Relaxed structures: Mo3CrN4

In Mo3CrN4, one Mo atom in 12 (site 2 of 2) was replaced by Mn, In or W. All runs used one cell of 32 atoms, in which the atoms and the lattice relaxed.

Mn substituting for Mo (site 2 of 2) in Mo3CrN4 (P-6m2), 1 in 12, spin-polarized, relaxed in PBE (doubtful):
{"group": "P3m1", "cell": {"a": 5.624, "c": 11.14}, "sites": [["Cr", "1a", 0, 0, 0.4975], ["Cr", "3d", 0.5013, 0.0025, 0.4988], ["Mn", "1a", 0, 0, 0.2653], ["Mo", "1a", 0, 0, 0.0037], ["Mo", "1a", 0, 0, 0.7426], ["Mo", "3d", 0.0003, 0.5002, 0.7418], ["Mo", "3d", 0.0019, 0.5009, 0.2577], ["Mo", "3d", 0.0021, 0.5011, 0.0003], ["N", "1b", "1/3", "2/3", 0.3879], ["N", "1b", "1/3", "2/3", 0.6133], ["N", "1c", "2/3", "1/3", 0.1247], ["N", "1c", "2/3", "1/3", 0.8771], ["N", "3d", 0.1664, 0.3329, 0.8769], ["N", "3d", 0.1675, 0.3351, 0.123], ["N", "3d", 0.3323, 0.1661, 0.3856], ["N", "3d", 0.3331, 0.1666, 0.6119]]}

In substituting for Mo (site 2 of 2) in Mo3CrN4 (P-6m2), 1 in 12, relaxed in PBE (doubtful):
{"group": "P3m1", "cell": {"a": 5.662, "c": 11.319}, "sites": [["Cr", "1a", 0, 0, 0.5065], ["Cr", "3d", 0.5037, 0.0075, 0.504], ["In", "1a", 0, 0, 0.2599], ["Mo", "1a", 0, 0, 0.7431], ["Mo", "1a", 0, 0, 0.9965], ["Mo", "3d", 0.002, 0.501, 0.7419], ["Mo", "3d", 0.0022, 0.5011, 0.9959], ["Mo", "3d", 0.5055, 0.011, 0.2588], ["N", "1b", "1/3", "2/3", 0.3759], ["N", "1b", "1/3", "2/3", 0.6104], ["N", "1c", "2/3", "1/3", 0.1197], ["N", "1c", "2/3", "1/3", 0.875], ["N", "3d", 0.1667, 0.3334, 0.8747], ["N", "3d", 0.1721, 0.3443, 0.1124], ["N", "3d", 0.3332, 0.1666, 0.6169], ["N", "3d", 0.3493, 0.1746, 0.3998]]}

W substituting for Mo (site 2 of 2) in Mo3CrN4 (P-6m2), 1 in 12, relaxed in PBE (doubtful):
{"group": "P3m1", "cell": {"a": 5.636, "c": 11.189}, "sites": [["Cr", "1a", 0, 0, 0.5009], ["Cr", "3d", 0.0007, 0.5003, 0.5003], ["Mo", "1a", 0, 0, 0.742], ["Mo", "1a", 0, 0, 0.9992], ["Mo", "3d", 0.0001, 0.5, 0.742], ["Mo", "3d", 0.0004, 0.5002, 0.258], ["Mo", "3d", 0.5002, 0.0004, 0.9999], ["N", "1b", "1/3", "2/3", 0.3872], ["N", "1b", "1/3", "2/3", 0.6128], ["N", "1c", "2/3", "1/3", 0.1232], ["N", "1c", "2/3", "1/3", 0.8765], ["N", "3d", 0.1656, 0.3313, 0.1238], ["N", "3d", 0.1668, 0.3336, 0.8763], ["N", "3d", 0.3314, 0.1657, 0.3868], ["N", "3d", 0.3336, 0.1668, 0.613], ["W", "1a", 0, 0, 0.2581]]}
